Relaxed structures: C2H8N6NiS2

Hydrostatic pressure was applied to C2H8N6NiS2. The atoms and the lattice relaxed at each pressure.

C2H8N6NiS2 (P21/c), relaxed in r2SCAN+rVV10:
{"group": "P2_1/c", "cell": {"a": 9.28, "b": 6.822, "c": 5.875, "beta": 97.07}, "sites": [["C", "4e", 0.19, 0.0441, 0.841], ["H", "4e", 0.032, 0.5809, 0.7027], ["H", "4e", 0.061, 0.1667, 0.5727], ["H", "4e", 0.3453, 0.7323, 0.6709], ["H", "4e", 0.3461, 0.5203, 0.804], ["N", "4e", 0.0637, 0.1102, 0.7316], ["N", "4e", 0.193, 0.5417, 0.5394], ["N", "4e", 0.3383, 0.5831, 0.6441], ["Ni", "2b", 0.5, 0, 0], ["S", "4e", 0.3483, 0.0839, 0.7099]]}

C2H8N6NiS2 (P21/c), relaxed in rVV10:
{"group": "P2_1/c", "cell": {"a": 9.382, "b": 6.931, "c": 5.866, "beta": 97.1}, "sites": [["C", "4e", 0.189, 0.0442, 0.841], ["H", "4e", 0.0325, 0.5815, 0.7034], ["H", "4e", 0.06, 0.1658, 0.57], ["H", "4e", 0.3439, 0.733, 0.6689], ["H", "4e", 0.3451, 0.5252, 0.8094], ["N", "4e", 0.0632, 0.1123, 0.7319], ["N", "4e", 0.1923, 0.5407, 0.5411], ["N", "4e", 0.3377, 0.5843, 0.6461], ["Ni", "2b", 0.5, 0, 0], ["S", "4e", 0.3467, 0.0826, 0.7065]]}

C2H8N6NiS2 (P21/c), at 1 GPa, relaxed in r2SCAN+rVV10:
{"group": "P2_1/c", "cell": {"a": 9.213, "b": 6.712, "c": 5.764, "beta": 97.55}, "sites": [["C", "4e", 0.1878, 0.0455, 0.8364], ["H", "4e", 0.0353, 0.5847, 0.7058], ["H", "4e", 0.0565, 0.1722, 0.5642], ["H", "4e", 0.3456, 0.74, 0.6691], ["H", "4e", 0.3457, 0.5255, 0.8074], ["N", "4e", 0.0606, 0.1169, 0.7276], ["N", "4e", 0.1915, 0.5464, 0.5358], ["N", "4e", 0.338, 0.5881, 0.6434], ["Ni", "2b", 0.5, 0, 0], ["S", "4e", 0.3469, 0.0886, 0.7046]]}

C2H8N6NiS2 (P21/c), at 1 GPa, relaxed in rVV10:
{"group": "P2_1/c", "cell": {"a": 9.319, "b": 6.806, "c": 5.773, "beta": 97.51}, "sites": [["C", "4e", 0.187, 0.0454, 0.8367], ["H", "4e", 0.0354, 0.5846, 0.7063], ["H", "4e", 0.0561, 0.1706, 0.5624], ["H", "4e", 0.3442, 0.7398, 0.6682], ["H", "4e", 0.3447, 0.5284, 0.8119], ["N", "4e", 0.0604, 0.1177, 0.7279], ["N", "4e", 0.1909, 0.5447, 0.5378], ["N", "4e", 0.3373, 0.5883, 0.6456], ["Ni", "2b", 0.5, 0, 0], ["S", "4e", 0.3456, 0.0868, 0.7021]]}

C2H8N6NiS2 (P21/c), at 2 GPa, relaxed in r2SCAN+rVV10:
{"group": "P2_1/c", "cell": {"a": 9.16, "b": 6.629, "c": 5.683, "beta": 97.9}, "sites": [["C", "4e", 0.1861, 0.0462, 0.8327], ["H", "4e", 0.0379, 0.5871, 0.708], ["H", "4e", 0.053, 0.1762, 0.558], ["H", "4e", 0.3454, 0.5292, 0.8097], ["H", "4e", 0.346, 0.7457, 0.6681], ["N", "4e", 0.0583, 0.1211, 0.7244], ["N", "4e", 0.1903, 0.5501, 0.5329], ["N", "4e", 0.3378, 0.5918, 0.6428], ["Ni", "2b", 0.5, 0, 0], ["S", "4e", 0.3458, 0.0922, 0.7007]]}

C2H8N6NiS2 (P21/c), at 2 GPa, relaxed in rVV10:
{"group": "P2_1/c", "cell": {"a": 9.266, "b": 6.719, "c": 5.7, "beta": 97.94}, "sites": [["C", "4e", 0.1853, 0.0462, 0.8331], ["H", "4e", 0.0381, 0.5872, 0.7086], ["H", "4e", 0.0524, 0.1747, 0.5564], ["H", "4e", 0.3445, 0.5313, 0.8136], ["H", "4e", 0.3447, 0.7453, 0.6676], ["N", "4e", 0.0579, 0.1219, 0.7247], ["N", "4e", 0.1898, 0.5486, 0.5347], ["N", "4e", 0.3372, 0.5919, 0.6449], ["Ni", "2b", 0.5, 0, 0], ["S", "4e", 0.3444, 0.0909, 0.6987]]}

C2H8N6NiS2 (P21/c), at 4 GPa, relaxed in r2SCAN+rVV10:
{"group": "P2_1/c", "cell": {"a": 9.076, "b": 6.505, "c": 5.56, "beta": 98.25}, "sites": [["C", "4e", 0.184, 0.047, 0.8275], ["H", "4e", 0.0415, 0.5901, 0.7113], ["H", "4e", 0.0488, 0.1819, 0.5488], ["H", "4e", 0.3448, 0.5346, 0.8137], ["H", "4e", 0.3465, 0.7457, 0.1667], ["N", "4e", 0.0552, 0.1264, 0.7195], ["N", "4e", 0.1886, 0.5557, 0.5291], ["N", "4e", 0.3374, 0.5974, 0.6423], ["Ni", "2b", 0.5, 0, 0], ["S", "4e", 0.3447, 0.0975, 0.695]]}

C2H8N6NiS2 (P21/c), at 4 GPa, relaxed in rVV10:
{"group": "P2_1/c", "cell": {"a": 9.181, "b": 6.595, "c": 5.582, "beta": 98.62}, "sites": [["C", "4e", 0.1827, 0.0469, 0.8275], ["H", "4e", 0.0422, 0.5902, 0.7124], ["H", "4e", 0.0468, 0.1808, 0.5472], ["H", "4e", 0.3447, 0.536, 0.8167], ["H", "4e", 0.3458, 0.7463, 0.1667], ["N", "4e", 0.0541, 0.1272, 0.7195], ["N", "4e", 0.1881, 0.5549, 0.5299], ["N", "4e", 0.3373, 0.5975, 0.644], ["Ni", "2b", 0.5, 0, 0], ["S", "4e", 0.3424, 0.0971, 0.6935]]}
